Relaxed structures: HfN

In HfN, every Hf atom was replaced by Zr or Nb. Each began in the structure of HfN, and the atoms and the lattice relaxed within its symmetry.

HfN (P63/mmc), relaxed in AM05 (Quantum ESPRESSO):
{"group": "P6_3/mmc", "cell": {"a": 3.124, "c": 5.384}, "sites": [["Hf", "2c", "1/3", "2/3", 0.25], ["N", "2a", 0, 0, 0]]}

NbN (P63/mmc), relaxed in AM05 (Quantum ESPRESSO):
{"group": "P6_3/mmc", "cell": {"a": 2.956, "c": 5.5}, "sites": [["N", "2a", 0, 0, 0], ["Nb", "2c", "1/3", "2/3", 0.25]]}

NbN (P63/mmc), relaxed in SCAN (VASP):
{"group": "P6_3/mmc", "cell": {"a": 2.964, "c": 5.57}, "sites": [["N", "2a", 0, 0, 0], ["Nb", "2c", "1/3", "2/3", 0.25]]}

NbN (P63/mmc), held on the lattice of HfN, relaxed in r2SCAN (VASP):
{"group": "P6_3/mmc", "cell": {"a": 3.134, "c": 5.412}, "sites": [["N", "2a", 0, 0, 0], ["Nb", "2c", "1/3", "2/3", 0.25]]}

NbN (P63/mmc), held on the lattice of HfN, relaxed in AM05 (Quantum ESPRESSO):
{"group": "P6_3/mmc", "cell": {"a": 3.124, "c": 5.384}, "sites": [["N", "2a", 0, 0, 0], ["Nb", "2c", "1/3", "2/3", 0.25]]}

NbN (P63/mmc), held on the lattice of HfN, relaxed in SCAN (VASP):
{"group": "P6_3/mmc", "cell": {"a": 3.121, "c": 5.389}, "sites": [["N", "2a", 0, 0, 0], ["Nb", "2c", "1/3", "2/3", 0.25]]}
